Relaxed structures: TaTi3Si3Ge

In TaTi3Si3Ge, every Ti atom was replaced by V, Zr, Nb or Hf. Each began in the structure of TaTi3Si3Ge, and the atoms and the lattice relaxed within its symmetry.

TaTi3Si3Ge (Pm), relaxed in vdW-DF-cx (SIESTA):
{"group": "Pm", "cell": {"a": 4.458, "b": 3.601, "c": 7.549, "beta": 90.04}, "sites": [["Ge", "1b", 0.9496, 0.5, 0.2449], ["Si", "1a", 0.4489, 0, 0.7504], ["Si", "1a", 0.4493, 0, 0.2498], ["Si", "1b", 0.9466, 0.5, 0.7553], ["Ta", "1a", 0.9501, 0, 0.5091], ["Ti", "1a", 0.9498, 0, 0.9911], ["Ti", "1b", 0.4495, 0.5, 0], ["Ti", "1b", 0.45, 0.5, 0.4994]]}

TaV3Si3Ge (Pm), relaxed in vdW-DF-cx (SIESTA):
{"group": "Pm", "cell": {"a": 4.704, "b": 3.038, "c": 7.903, "beta": 90.1}, "sites": [["Ge", "1b", 0.8715, 0.5, 0.7605], ["Si", "1a", 0.3796, 0, 0.7534], ["Si", "1a", 0.395, 0, 0.2467], ["Si", "1b", 0.8616, 0.5, 0.2392], ["Ta", "1a", 0.0235, 0, 0.4942], ["V", "1a", 0.0295, 0, 0.006], ["V", "1b", 0.513, 0.5, 0.0002], ["V", "1b", 0.5203, 0.5, 0.4997]]}

TaZr3Si3Ge (Pm), relaxed in vdW-DF-cx (SIESTA):
{"group": "Pm", "cell": {"a": 5.248, "b": 3.796, "c": 6.904, "beta": 90.7}, "sites": [["Ge", "1b", 0.8481, 0.5, 0.3031], ["Si", "1a", 0.3368, 0, 0.7043], ["Si", "1a", 0.5522, 0, 0.205], ["Si", "1b", 0.0579, 0.5, 0.786], ["Ta", "1a", 0.8198, 0, 0.5842], ["Zr", "1a", 0.0714, 0, 0.0663], ["Zr", "1b", 0.3337, 0.5, 0.4309], ["Zr", "1b", 0.5741, 0.5, 0.92]]}

TaNb3Si3Ge (Pm), relaxed in vdW-DF-cx (SIESTA):
{"group": "Pm", "cell": {"a": 5.032, "b": 3.35, "c": 7.717, "beta": 90.04}, "sites": [["Ge", "1b", 0.0415, 0.5, 0.249], ["Nb", "1a", 0.9581, 0, 0.97], ["Nb", "1b", 0.4413, 0.5, 0.4769], ["Nb", "1b", 0.4433, 0.5, 0.0238], ["Si", "1a", 0.3596, 0, 0.7504], ["Si", "1a", 0.6353, 0, 0.2505], ["Si", "1b", 0.7559, 0.5, 0.7501], ["Ta", "1a", 0.959, 0, 0.5295]]}

TaHf3Si3Ge (Pm), relaxed in vdW-DF-cx (SIESTA):
{"group": "Pm", "cell": {"a": 5.19, "b": 3.797, "c": 6.822, "beta": 90.57}, "sites": [["Ge", "1b", 0.8499, 0.5, 0.302], ["Hf", "1a", 0.0705, 0, 0.0659], ["Hf", "1b", 0.3353, 0.5, 0.4308], ["Hf", "1b", 0.5731, 0.5, 0.9201], ["Si", "1a", 0.3368, 0, 0.7048], ["Si", "1a", 0.5498, 0, 0.2038], ["Si", "1b", 0.0583, 0.5, 0.7874], ["Ta", "1a", 0.8203, 0, 0.5853]]}

TaHf3Si3Ge (Pm), held on the lattice of TaTi3Si3Ge, relaxed in PBEsol (VASP):
{"group": "Pm", "cell": {"a": 4.417, "b": 3.58, "c": 7.517, "beta": 90.1}, "sites": [["Ge", "1b", 0.9492, 0.5, 0.2531], ["Hf", "1a", 0.9493, 0, 0.9923], ["Hf", "1b", 0.449, 0.5, 0.4985], ["Hf", "1b", 0.4493, 0.5, 0.0009], ["Si", "1a", 0.449, 0, 0.7476], ["Si", "1a", 0.4498, 0, 0.2517], ["Si", "1b", 0.9494, 0.5, 0.7467], ["Ta", "1a", 0.949, 0, 0.5091]]}

TaHf3Si3Ge (Pm), held on the lattice of TaTi3Si3Ge, relaxed in vdW-DF-cx (SIESTA):
{"group": "Pm", "cell": {"a": 4.458, "b": 3.601, "c": 7.549, "beta": 90.04}, "sites": [["Ge", "1b", 0.9493, 0.5, 0.2533], ["Hf", "1a", 0.9492, 0, 0.9916], ["Hf", "1b", 0.4491, 0.5, 0.4986], ["Hf", "1b", 0.4492, 0.5, 0.0006], ["Si", "1a", 0.4492, 0, 0.7475], ["Si", "1a", 0.4495, 0, 0.2517], ["Si", "1b", 0.9493, 0.5, 0.7467], ["Ta", "1a", 0.9491, 0, 0.51]]}
